Relaxed structures: AgSbS2

Biaxial strain was applied to AgSbS2 in the (001) plane. Positive strain is tensile. Indices refer to the conventional cell of the ordered crystal (Pmmm). The atoms and the rest of the lattice relaxed, so that the only stress is the imposed one.

AgSbS2 (Pmmm), +0.8% biaxial strain in the (001) plane, relaxed in PBEsol (VASP):
{"group": "Pmmm", "cell": {"a": 3.536, "b": 3.784, "c": 7.164}, "sites": [["Ag", "1d", 0.5, 0, 0.5], ["S", "2q", 0, 0, 0.2673], ["Sb", "1e", 0, 0.5, 0]]}

AgSbS2 (Pmmm), +1.6% biaxial strain in the (001) plane, relaxed in PBEsol (VASP):
{"group": "Pmmm", "cell": {"a": 3.564, "b": 3.815, "c": 7.122}, "sites": [["Ag", "1d", 0.5, 0, 0.5], ["S", "2q", 0, 0, 0.2676], ["Sb", "1e", 0, 0.5, 0]]}

AgSbS2 (Pmmm), +2.4% biaxial strain in the (001) plane, relaxed in PBEsol (VASP):
{"group": "Pmmm", "cell": {"a": 3.592, "b": 3.845, "c": 7.08}, "sites": [["Ag", "1d", 0.5, 0, 0.5], ["S", "2q", 0, 0, 0.268], ["Sb", "1e", 0, 0.5, 0]]}

AgSbS2 (Pmmm), +2.4% biaxial strain in the (001) plane, other dimensions held, relaxed in PBEsol (VASP):
{"group": "Pmmm", "cell": {"a": 3.592, "b": 3.845, "c": 7.206}, "sites": [["Ag", "1d", 0.5, 0, 0.5], ["S", "2q", 0, 0, 0.2682], ["Sb", "1e", 0, 0.5, 0]]}
